Relaxed structures: AlB3N2P2

In AlB3N2P2, every Al atom was replaced by Ga or In. Each began in the structure of AlB3N2P2, and the atoms and the lattice relaxed within its symmetry.

AlB3N2P2 (Cm), unstable to distortion according to a learned potential, relaxed in r2SCAN+D3(BJ) (VASP):
{"group": "Cm", "cell": {"a": 15.679, "b": 2.518, "c": 5.143, "beta": 107.81}, "sites": [["Al", "2a", 0.1782, 0.5, 0.2382], ["B", "2a", 0.0126, 0.5, 0.6374], ["B", "2a", 0.0508, 0, 0.089], ["B", "2a", 0.2429, 0, 0.8466], ["N", "2a", 0.0229, 0, 0.7814], ["N", "2a", 0.2215, 0.5, 0.9412], ["P", "2a", 0.3012, 0, 0.5639], ["P", "2a", 0.4698, 0, 0.2356]]}

AlB3N2P2 (Cm), unstable to distortion according to a learned potential, relaxed in PBE+D3(BJ) (VASP):
{"group": "Cm", "cell": {"a": 15.402, "b": 2.519, "c": 5.129, "beta": 107.63}, "sites": [["Al", "2a", 0.1783, 0.5, 0.2401], ["B", "2a", 0.0103, 0.5, 0.6368], ["B", "2a", 0.0494, 0, 0.0897], ["B", "2a", 0.2455, 0, 0.8465], ["N", "2a", 0.0218, 0, 0.782], ["N", "2a", 0.2233, 0.5, 0.9409], ["P", "2a", 0.3055, 0, 0.5631], ["P", "2a", 0.466, 0, 0.2344]]}

GaB3N2P2 (Cm), unstable to distortion according to a learned potential, relaxed in r2SCAN+D3(BJ) (VASP):
{"group": "Cm", "cell": {"a": 15.888, "b": 2.511, "c": 5.143, "beta": 108.24}, "sites": [["B", "2a", 0.012, 0.5, 0.6364], ["B", "2a", 0.0481, 0, 0.0879], ["B", "2a", 0.2447, 0, 0.8471], ["Ga", "2a", 0.1771, 0.5, 0.2394], ["N", "2a", 0.0229, 0, 0.7815], ["N", "2a", 0.2225, 0.5, 0.9368], ["P", "2a", 0.3043, 0, 0.5705], ["P", "2a", 0.4684, 0, 0.2336]]}

InB3N2P2 (Cm), unstable to distortion according to a learned potential, relaxed in r2SCAN+D3(BJ) (VASP):
{"group": "Cm", "cell": {"a": 16.504, "b": 2.593, "c": 5.085, "beta": 105.25}, "sites": [["B", "2a", 0.0088, 0.5, 0.4014], ["B", "2a", 0.0317, 0, 0.9961], ["B", "2a", 0.2512, 0, 0.6387], ["In", "2a", 0.1757, 0.5, 0.0846], ["N", "2a", 0.018, 0, 0.2754], ["N", "2a", 0.2259, 0.5, 0.5203], ["P", "2a", 0.3188, 0, 0.0177], ["P", "2a", 0.4698, 0, 0.7325]]}

InB3N2P2 (Cm), unstable to distortion according to a learned potential, relaxed in PBE+D3(BJ) (VASP):
{"group": "Cm", "cell": {"a": 16.274, "b": 2.595, "c": 5.069, "beta": 105.05}, "sites": [["B", "2a", 0.0069, 0.5, 0.4073], ["B", "2a", 0.0309, 0, 0.0014], ["B", "2a", 0.2536, 0, 0.6337], ["In", "2a", 0.1748, 0.5, 0.0761], ["N", "2a", 0.017, 0, 0.2819], ["N", "2a", 0.2279, 0.5, 0.515], ["P", "2a", 0.3225, 0, 0.0128], ["P", "2a", 0.4663, 0, 0.7384]]}
